Hf2RhPd3 (P4mm)

Hf2RhPd3 was built from Hf2RhAu3 (P4mm) by replacing Au by Pd.

How was it computed?
The geometry is from r2SCAN (VASP, 500 eV cutoff) under symmetry constraints. Values from PBEsol (GPAW) and the machine-learned potential PET-MAD-S 1.6 follow a separate relaxation.

Computing times, on virtual CPUs of a shared AMD EPYC server
Method | k-points | One run
r2SCAN (VASP) | 11×11×5 | not given
PBEsol (GPAW) | 11×11×5 | 2.1 min on 2 CPUs
PET-MAD-S 1.6 | n/a | under 1 s on 1 CPU
One run is the wall time to compute the 6-atom cell from scratch, at fixed geometry with those k-points, plus any analysis of its bands, orbitals and charges, which differs between methods.

Optical values are for the mean permittivity over polarisations, from direct transitions, broadened by 0.1 eV or more, and lack excitons, local fields and phonons. They have a k-mesh of their own (18×18×8), which can leave them a few per cent off. Free electrons have Gaussian fillings of 0.2 eV here, and an assumed damping of 0.1 eV. In tests on known metals, the reflectance of orange or red light was typically 5 points off, but up to 30 in coloured ones such as copper and gold. In tests on known crystals, the index and extinction at 193 nm were typically 0.1 off, and at times 0.6. The density of states is a broadened average over interpolated bands, and can be 20% or more from the value at the Fermi level itself.

Where are the atoms?
The crystal is tetragonal (P4mm). Its primitive cell in extended XYZ format, in Å:
6
Lattice="3.3515 0 0 0 3.3515 0 0 0 8.8781" pbc="T T T"
Rh 0 0 2.983
Hf 0 0 8.834
Hf 1.676 1.676 4.31
Pd 0 0 5.837
Pd 1.676 1.676 1.334
Pd 1.676 1.676 7.402

What does the calculation predict?
Property | r2SCAN | PBEsol | PET-MAD-S 1.6
Formation energy (eV/atom) | −0.789 | −0.742 | −0.796
Volume per atom (Å³) | 16.62 | 16.38 | 16.57
Reflectance at 589 nm (%) | 38.9 | 37.9 | n/a
Refractive index at 589 nm | 2.82 | 2.68 | n/a
Extinction coefficient at 193 nm | 2.48 | 2.27 | n/a
Bulk modulus (GPa) | n/a | n/a | 162
Density of states at E_F (states/eV per atom) | 0.62 | 0.66 | n/a

It has no band gap in r2SCAN.

What is known of its stability?
At 0 K, PET-MAD-S 1.6 finds a vibration that is very soft or unstable.